Relaxed structures: VIrRh2

One point defect at a time was put into VIrRh2: V vacancy; C interstitial. The perfect cell has 32 atoms. Its lattice was held, and the atoms relaxed.

VIrRh2 (P4/mmm), relaxed in PBEsol:
{"group": "P4/mmm", "cell": {"a": 3.754, "c": 3.795}, "sites": [["Ir", "1c", 0.5, 0.5, 0], ["Rh", "2e", 0, 0.5, 0.5], ["V", "1a", 0, 0, 0]]}

A neutral V vacancy in VIrRh2 (P4/mmm), 32-atom cell, relaxed in r2SCAN:
{"group": "I4/mmm", "cell": {"a": 10.661, "c": 7.635}, "sites": [["Ir", "8i", 0, 0.252, 0], ["Ir", "8j", 0, 0.2503, 0.5], ["Rh", "16k", 0.1247, 0.3753, 0.25], ["Rh", "16m", 0.1254, 0.1254, 0.2495], ["V", "2b", 0, 0, 0.5], ["V", "4c", 0, 0.5, 0], ["V", "8h", 0.2476, 0.2476, 0.5]]}

A neutral V vacancy in VIrRh2 (P4/mmm), 32-atom cell, relaxed in PBEsol:
{"group": "I4/mmm", "cell": {"a": 10.617, "c": 7.59}, "sites": [["Ir", "8i", 0, 0.2516, 0], ["Ir", "8j", 0, 0.2502, 0.5], ["Rh", "16k", 0.1247, 0.3753, 0.25], ["Rh", "16m", 0.1253, 0.1253, 0.2496], ["V", "2b", 0, 0, 0.5], ["V", "4c", 0, 0.5, 0], ["V", "8h", 0.2477, 0.2477, 0.5]]}

A neutral C interstitial in VIrRh2 (P4/mmm), 32-atom cell, relaxed in r2SCAN:
{"group": "I4/mmm", "cell": {"a": 10.661, "c": 7.635}, "sites": [["C", "2a", 0, 0, 0], ["Ir", "16n", 0, 0.2525, 0.2514], ["Rh", "8h", 0.1254, 0.1254, 0.5], ["Rh", "8h", 0.1321, 0.1321, 0], ["Rh", "16l", 0.1243, 0.3754, 0], ["V", "4d", 0, 0.5, 0.25], ["V", "4e", 0, 0, 0.2643], ["V", "8f", 0.25, 0.25, 0.25]]}

A neutral C interstitial in VIrRh2 (P4/mmm), 32-atom cell, relaxed in PBEsol:
{"group": "I4/mmm", "cell": {"a": 10.617, "c": 7.59}, "sites": [["C", "2a", 0, 0, 0], ["Ir", "16n", 0, 0.2525, 0.2514], ["Rh", "8h", 0.1255, 0.1255, 0.5], ["Rh", "8h", 0.1318, 0.1318, 0], ["Rh", "16l", 0.1243, 0.3753, 0], ["V", "4d", 0, 0.5, 0.25], ["V", "4e", 0, 0, 0.2648], ["V", "8f", 0.25, 0.25, 0.25]]}
